Relaxed structures: BaWO4

Biaxial strain was applied to BaWO4 in the (001) plane. Positive strain is tensile. Indices refer to the conventional cell of the ordered crystal (I41/a). The atoms and the rest of the lattice relaxed, so that the only stress is the imposed one.

BaWO4 (I41/a), -0.75% biaxial strain in the (001) plane, relaxed in r2SCAN (VASP):
{"group": "I4_1/a", "origin": 2, "cell": {"a": 5.611, "c": 12.762}, "sites": [["Ba", "4a", 0, 0.25, 0.125], ["O", "16f", 0.1266, 0.0176, 0.7037], ["W", "4b", 0, 0.25, 0.625]]}

BaWO4 (I41/a), -0.75% biaxial strain in the (001) plane, relaxed in PBEsol (Quantum ESPRESSO):
{"group": "I4_1/a", "origin": 2, "cell": {"a": 5.578, "c": 12.687}, "sites": [["Ba", "4a", 0, 0.25, 0.125], ["O", "16f", 0.1288, 0.0171, 0.7042], ["W", "4b", 0, 0.25, 0.625]]}

BaWO4 (I41/a), -1.5% biaxial strain in the (001) plane, relaxed in r2SCAN (VASP):
{"group": "I4_1/a", "origin": 2, "cell": {"a": 5.568, "c": 12.865}, "sites": [["Ba", "4a", 0, 0.25, 0.125], ["O", "16f", 0.1259, 0.0156, 0.7033], ["W", "4b", 0, 0.25, 0.625]]}

BaWO4 (I41/a), -1.5% biaxial strain in the (001) plane, relaxed in PBEsol (Quantum ESPRESSO):
{"group": "I4_1/a", "origin": 2, "cell": {"a": 5.536, "c": 12.794}, "sites": [["Ba", "4a", 0, 0.25, 0.125], ["O", "16f", 0.1279, 0.0151, 0.7038], ["W", "4b", 0, 0.25, 0.625]]}

BaWO4 (I41/a), -2.25% biaxial strain in the (001) plane, relaxed in r2SCAN (VASP):
{"group": "I4_1/a", "origin": 2, "cell": {"a": 5.526, "c": 12.97}, "sites": [["Ba", "4a", 0, 0.25, 0.125], ["O", "16f", 0.125, 0.0136, 0.703], ["W", "4b", 0, 0.25, 0.625]]}

BaWO4 (I41/a), -2.25% biaxial strain in the (001) plane, relaxed in PBEsol (Quantum ESPRESSO):
{"group": "I4_1/a", "origin": 2, "cell": {"a": 5.494, "c": 12.904}, "sites": [["Ba", "4a", 0, 0.25, 0.125], ["O", "16f", 0.1268, 0.0129, 0.7034], ["W", "4b", 0, 0.25, 0.625]]}

BaWO4 (I41/a), -2.25% biaxial strain in the (001) plane, other dimensions held, relaxed in r2SCAN (VASP):
{"group": "I4_1/a", "origin": 2, "cell": {"a": 5.526, "c": 12.661}, "sites": [["Ba", "4a", 0, 0.25, 0.125], ["O", "16f", 0.1306, 0.0166, 0.7047], ["W", "4b", 0, 0.25, 0.625]]}

BaWO4 (I41/a), -2.25% biaxial strain in the (001) plane, other dimensions held, relaxed in PBEsol (Quantum ESPRESSO):
{"group": "I4_1/a", "origin": 2, "cell": {"a": 5.494, "c": 12.583}, "sites": [["Ba", "4a", 0, 0.25, 0.125], ["O", "16f", 0.1329, 0.0163, 0.7053], ["W", "4b", 0, 0.25, 0.625]]}
